Sc3Rb2CuO6 (C2/m)

This crystal was modelled from ScCuO2 (R-3m) by replacing 66.7% of the Cu by Rb in an ordered pattern.

How was it computed?
VASP relaxed the cell in HSE06, with PBE PAW potentials (O, Sc_sv, Cu, Rb_sv), a 520 eV cutoff, Gaussian smearing of 0.02 eV, 25% exact exchange screened at 0.2 1/Å, and energies, forces and stresses corrected to twice the k-points along each axis by r2SCAN's change. A copy was also relaxed with r2SCAN (VASP) and the machine-learned potential SevenNet-l3i5.

Computing times, on virtual CPUs of a shared Intel Xeon server
Method | k-points | One run
HSE06 (VASP) | 2×2×2 | 5.7 min on 4 CPUs
r2SCAN (VASP) | 5×5×5 | 4.5 min on 6 CPUs
SevenNet-l3i5 | n/a | under 1 s on 1 CPU
One run is the wall time to compute the 12-atom cell from scratch, at fixed geometry with those k-points, plus any analysis of its bands, orbitals and charges, which differs between methods. Semilocal runs correct the energies, forces and stresses of HSE06 (VASP) for a coarse k-mesh, and a single run's time leaves them out.

The cell's proportions changed by 55% as it relaxed. A machine-learned potential finds that this structure, once disturbed, distorts and gains at least 79 meV per atom. Optical values are for the mean permittivity over polarisations, from direct transitions, broadened by 0.1 eV or more, and lack excitons, local fields and phonons. They have a k-mesh of their own (8×8×8), which can leave them a few per cent off. For HSE06 they come from its own bands, often on a coarser mesh. The onset of absorption is not the band gap. In tests on known crystals, it was typically 23% too low in PBEsol and 8% too low in r2SCAN, but 9% too high with the hybrid HSE06. In tests on transparent crystals, the index at 589 nm was typically 11% too high in PBEsol and 6% too high in r2SCAN, and 3 or 4% off with the hybrid HSE06. The HSE06 k-mesh is coarse, which can put its gap about 0.1 eV off.

What does the calculation predict?
Property | HSE06 | r2SCAN | SevenNet-l3i5
Band gap (eV) | 4.21 | 2.97 | n/a
Formation energy (eV/atom) | −2.597 | −2.710 | −2.431
Volume per atom (Å³) | 14.26 | 14.27 | 14.78
Onset of strong absorption (10 per μm), in eV | 5.37 | 4.14 | n/a
Reflectance at 589 nm (%) | 10.1 | 12.9 | n/a
Refractive index at 589 nm | 1.93 | 2.12 | n/a

In HSE06 the gap is indirect.

What is known of its stability?
At 0 K, PBEsol in the program VASP finds it unstable, with imaginary vibration at the zone centre (down to 127i cm⁻¹).

Where are the atoms?
The crystal is monoclinic, C2/m (No. 12), with a = 5.704 Å, b = 9.645 Å, c = 6.263 Å, β = 96.6°. Its sites are O 8j (0.308, 0.161, 0.352), 4i (0.152, 0, 0.724); Sc 4h (0, 0.168, 1/2), 2d (0, 1/2, 1/2); Rb 4g (0, 0.327, 0); Cu 2a (0, 0, 0). Sc has 6 O at 2.06 to 2.56 Å.